Relaxed structures: Ti3Ta3Al2C4

The amount of Ga in Ti3Ta3Al2C4 was varied, by putting it in place of one Al atom in cells of 36 and 24 atoms. In each cell the atoms and the lattice relaxed.

Ga substituting for Al in Ti3Ta3Al2C4 (P-3m1), 16.7% Ga, relaxed in PBE (GPAW):
{"group": "P31m", "cell": {"a": 5.364, "c": 18.909}, "sites": [["Al", "1a", 0, 0, 0.2447], ["Al", "2b", "1/3", "2/3", 0.2447], ["Al", "2b", "1/3", "2/3", 0.7553], ["C", "3c", 0, 0.3334, 0.4304], ["C", "3c", 0, 0.3334, 0.0677], ["C", "3c", 0, 0.6664, 0.5704], ["C", "3c", 0, 0.6666, 0.9313], ["Ga", "1a", 0, 0, 0.7565], ["Ta", "1a", 0, 0, 0.5003], ["Ta", "2b", "1/3", "2/3", 0.5005], ["Ta", "3c", 0, 0.3328, 0.6366], ["Ta", "3c", 0, 0.6666, 0.3641], ["Ti", "1a", 0, 0, 0.9995], ["Ti", "2b", "1/3", "2/3", 0.9996], ["Ti", "3c", 0, 0.333, 0.8744], ["Ti", "3c", 0, 0.6666, 0.1247]]}

Ga substituting for Al in Ti3Ta3Al2C4 (P-3m1), 25% Ga, relaxed in PBE (GPAW):
24
Lattice="-1.5497 2.6842 0 -1.5497 -2.6842 0 0 0 37.7456" pbc="T T T"
Ti 0 0 0.038
C -1.55 0.895 1.333
Ti -1.55 -0.895 2.397
Ga 0 0 4.595
Ta -1.55 -0.895 6.829
C -1.55 0.895 8.071
Ta 0 0 9.395
C -1.55 -0.895 10.72
Ta -1.55 0.895 11.969
Al 0 0 14.228
Ti -1.55 0.895 16.498
C -1.55 -0.895 17.573
Ti 0 0 18.861
C -1.55 0.895 20.15
Ti -1.55 -0.895 21.225
Al 0 0 23.495
Ta -1.55 -0.895 25.754
C -1.55 0.895 27
Ta 0 0 28.324
C -1.55 -0.895 29.649
Ta -1.55 0.895 30.895
Al 0 0 33.155
Ti -1.55 0.895 35.423
C -1.55 -0.895 36.499
